Computed properties of Pb5C3Ge2 (R3m)

Pb5C3Ge2 was derived from Si5C3Ge2 (R3m; itself made from SiC by substitution) by replacing Si by Pb.

Method
The geometry is from PBEsol (VASP, 520 eV cutoff) under symmetry constraints. Values from the machine-learned potential PET-OMAD-S follow a separate relaxation.

Computing times, on virtual CPUs of a shared server
Method | k-points | One run
PBEsol (VASP) | 10×10×10 | 3.3 min on 12 CPUs
TPSS (VASP) | 10×10×10 | 14 min on 16 CPUs
PET-OMAD-S | n/a | under 1 s on 1 CPU
One run is the wall time to compute the 10-atom cell from scratch, at fixed geometry with those k-points, plus any analysis of its bands, orbitals and charges, which differs between methods.

A machine-learned potential finds that this structure, once disturbed, distorts and gains at least 88 meV per atom. The density of states is a broadened average over interpolated bands, and can be 20% or more from the value at the Fermi level itself. The formation energy's elemental references include diamond-cubic C.

Structure
{"space_group": "R3m (No. 160, hexagonal axes)", "abc_angstrom": [3.693, 3.693, 57.585], "angles": [90, 90, 120], "sites": [["C", "3a", 0, 0, 0.8141], ["C", "3a", 0, 0, 0.2006], ["C", "3a", 0, 0, 0.5874], ["Pb", "3a", 0, 0, 0.0489], ["Pb", "3a", 0, 0, 0.4665], ["Pb", "3a", 0, 0, 0.8536], ["Pb", "3a", 0, 0, 0.2402], ["Pb", "3a", 0, 0, 0.627], ["Ge", "3a", 0, 0, 0.9938], ["Ge", "3a", 0, 0, 0.4179]]}

Stability
At 0 K, PET-OMAD-S finds it unstable, with imaginary vibration in a supercell of 40 atoms (down to 60i cm⁻¹). In PBEsol it is unstable against its elements.

Properties
Method | Formation energy (eV/atom) | Volume per atom (Å³) | Bulk modulus (GPa) | Density of states at E_F (states/eV per atom)
PBEsol | 1.086 | 22.67 | n/a | 0.28
PET-OMAD-S | 1.095 | 22.78 | 56 | n/a

It has no band gap in PBEsol, and the states at the Fermi level are mainly Ge p and Pb p.